Relaxed structures: MgCu2SnSe4

In MgCu2SnSe4, one Se atom in 16 was replaced by S or I. All runs used one cell of 32 atoms, in which the atoms and the lattice relaxed.

S substituting for Se in MgCu2SnSe4 (P-42m), 1 in 16, relaxed in r2SCAN:
32
Lattice="-5.7734 -5.7817 -5.6965 5.7817 5.7734 -5.6965 5.7721 -5.7721 5.6881" pbc="T T T"
Sn 0.007 -0.018 -8.536
Se -4.298 -4.328 -6.968
Se 1.434 -4.312 -6.973
Se -1.45 -1.479 -6.968
Se 4.318 -1.448 -7.001
Se 1.475 1.464 -7.007
Se 4.314 4.303 -7.007
Cu 2.875 -0.007 -5.696
Cu -2.799 -5.69 -5.606
Cu -0.087 -2.979 -5.606
S -1.427 -4.351 -4.368
Se 4.324 -4.329 -4.418
Se 1.433 -1.476 -4.423
Se 4.327 1.45 -4.416
Sn -0.016 -5.762 -2.88
Mg -2.832 -2.946 -2.923
Mg 2.896 -2.88 -2.854
Sn 5.787 -0.009 -2.851
Mg 8.657 2.881 -2.854
Sn 0.013 -0.003 -2.84
Se 1.444 -4.314 -1.305
Se 4.308 -1.429 -1.277
Cu -0.005 -8.664 -0.019
Cu 2.886 -5.772 -0.019
Cu 0.003 -2.871 0.001
Cu 5.773 -2.889 -0.029
Cu 8.666 0.004 -0.029
Se 1.461 -7.238 1.272
Se 4.325 -4.32 1.279
Se 1.472 -1.429 1.274
Se 7.22 -1.443 1.265
Mg 8.657 -2.88 2.834

S substituting for Se in MgCu2SnSe4 (P-42m), 1 in 16, relaxed in PBEsol:
32
Lattice="-5.7431 -5.7527 -5.6543 5.7527 5.7431 -5.6543 5.7447 -5.7447 5.6446" pbc="T T T"
Sn 0.008 -0.02 -8.471
Se -4.27 -4.301 -6.885
Se 1.432 -4.285 -6.892
Se -1.447 -1.478 -6.885
Se 4.292 -1.448 -6.92
Cu 2.86 -0.008 -5.655
Cu -2.785 -5.664 -5.563
Cu -0.084 -2.963 -5.563
S -1.419 -4.329 -4.367
Se 4.3 -4.307 -4.415
Se 1.43 -1.475 -4.419
Se 4.302 1.446 -4.413
Sn -0.013 -5.735 -2.859
Mg -2.813 -2.934 -2.909
Mg 2.885 -2.867 -2.835
Sn 0.015 -0.004 -2.817
Sn 5.759 -0.011 -2.829
Mg 8.615 2.863 -2.835
Se 1.443 -4.287 -1.265
Se 7.218 -4.281 -1.283
Se 10.028 -1.471 -1.283
Se 4.28 -1.427 -1.237
Cu -0.005 -8.621 -0.02
Cu 2.873 -5.743 -0.02
Cu 0.003 -2.855 0
Cu 5.745 -2.875 -0.031
Cu 8.623 0.002 -0.031
Se 1.459 -7.206 1.233
Se 4.302 -4.295 1.239
Se 1.471 -1.425 1.235
Se 7.191 -1.443 1.225
Mg 8.616 -2.868 2.811

I substituting for Se in MgCu2SnSe4 (P-42m), 1 in 16, relaxed in r2SCAN:
32
Lattice="-5.8462 -5.8253 -5.769 5.8253 5.8462 -5.769 5.8646 -5.8646 5.7901" pbc="T T T"
Mg 2.914 -2.918 -8.635
Se 1.494 -4.386 -7.067
Se 4.309 -1.54 -6.974
Se 1.442 1.453 -7.037
Se 4.382 4.393 -7.037
Cu 0.179 -2.707 -6.004
Cu 2.935 -5.849 -5.726
Cu 5.836 -2.932 -5.729
Cu 2.917 0.002 -5.75
Cu 5.834 2.919 -5.75
I -1.556 -4.28 -4.515
Se 4.363 1.473 -4.48
Se 4.367 -4.365 -4.448
Se 1.49 -1.457 -4.441
Sn 5.845 -5.825 -2.886
Mg 2.928 -2.925 -2.866
Sn 5.816 0.02 -2.886
Mg 2.938 2.898 -2.911
Sn 0.16 -5.995 -2.696
Mg 8.605 -2.769 -2.7
Se 1.449 -10.196 -1.326
Se 4.36 -7.285 -1.326
Se 4.396 -1.505 -1.298
Se 1.55 -4.319 -1.205
Cu 2.718 -0.19 -0.235
Cu 2.942 -5.847 0.04
Cu 5.859 -2.946 0.043
Se 1.469 -7.304 1.323
Se 4.376 -4.378 1.321
Se 7.392 -1.556 1.273
Se 1.467 -1.501 1.328
Sn 5.836 -5.856 2.883

I substituting for Se in MgCu2SnSe4 (P-42m), 1 in 16, relaxed in PBEsol:
32
Lattice="-5.8124 -5.7942 -5.727 5.7942 5.8124 -5.727 5.8248 -5.8248 5.7453" pbc="T T T"
Se 1.488 -4.354 -6.992
Se 1.439 1.446 -6.956
Se 4.357 4.364 -6.956
Se 4.278 -1.526 -6.904
Cu 0.14 -2.724 -5.935
Cu 2.915 -5.806 -5.694
Cu 5.804 -2.911 -5.693
Cu 2.897 0.005 -5.704
Cu 5.798 2.906 -5.704
I -1.527 -4.277 -4.486
Se 4.334 1.469 -4.479
Se 4.334 -4.331 -4.448
Se 1.482 -1.457 -4.444
Sn 5.808 -5.791 -2.868
Mg 2.909 -2.903 -2.852
Sn 5.785 0.018 -2.869
Mg 2.921 2.883 -2.894
Mg 8.707 2.894 -2.852
Sn 0.169 -5.972 -2.668
Mg 8.55 -2.747 -2.679
Se 1.443 -10.124 -1.293
Se 4.321 -7.247 -1.293
Se 4.363 -1.497 -1.265
Se 1.536 -4.287 -1.177
Cu 2.733 -0.149 -0.208
Cu 2.92 -5.813 0.034
Cu 5.815 -2.924 0.033
Se 7.341 -1.537 1.23
Se 1.466 -7.269 1.276
Se 4.34 -4.343 1.279
Se 1.466 -1.491 1.283
Sn 5.8 -5.817 2.858
